Computed properties of CeFeCoGe2 (I-4m2)

The starting structure is that of GdCo2Ge2 (I4/mmm), with Gd replaced by Ce and half of the Co replaced by Fe in one ordered arrangement.

We optimised the atoms and lattice with plane-wave PBEsol in GPAW, keeping the symmetry. For comparison we relaxed it with the machine-learned potential PET-OMat-S.

Computing times, on virtual CPUs of a shared server
Method | k-points | One run
PBEsol (GPAW) | 10×10×10 | 1.9 min on 4 CPUs
PET-OMat-S | n/a | under 1 s on 1 CPU
One run is the wall time to compute the 5-atom cell from scratch, at fixed geometry with those k-points, plus any analysis of its bands, orbitals and charges, which differs between methods.

The density of states is a broadened average over interpolated bands, and can be 20% or more from the value at the Fermi level itself. The orbitals' densities at the program's own Fermi level add up to more than the PBEsol density of states. Two such values in three are over 10% too low, and some by half. The properties listed below are for a state with no moment on Co or Fe.

Property | Method and value
Formation energy (eV/atom) | PBEsol gives −0.565, PET-OMat-S gives −0.529
Volume per atom (Å³) | PBEsol gives 15.81, PET-OMat-S gives 16.51
Bulk modulus (GPa) | PET-OMat-S gives 113
Density of states at E_F (states/eV per atom) | PBEsol gives 1.14

It has no band gap in PBEsol.

At 0 K, PET-OMat-S finds no imaginary vibration in a supercell of 40 atoms.

data_CeFeCoGe2
_symmetry_space_group_name_H-M 'I-4m2'
_symmetry_Int_Tables_number 119
_cell_length_a 3.998
_cell_length_b 3.998
_cell_length_c 9.895
_cell_angle_alpha 90
_cell_angle_beta 90
_cell_angle_gamma 90
loop_
_atom_site_label
_atom_site_fract_x
_atom_site_fract_y
_atom_site_fract_z
Fe1 0.5 0 0.25
Co1 0 0.5 0.25
Ge1 0 0 0.3688
Ce1 0 0 0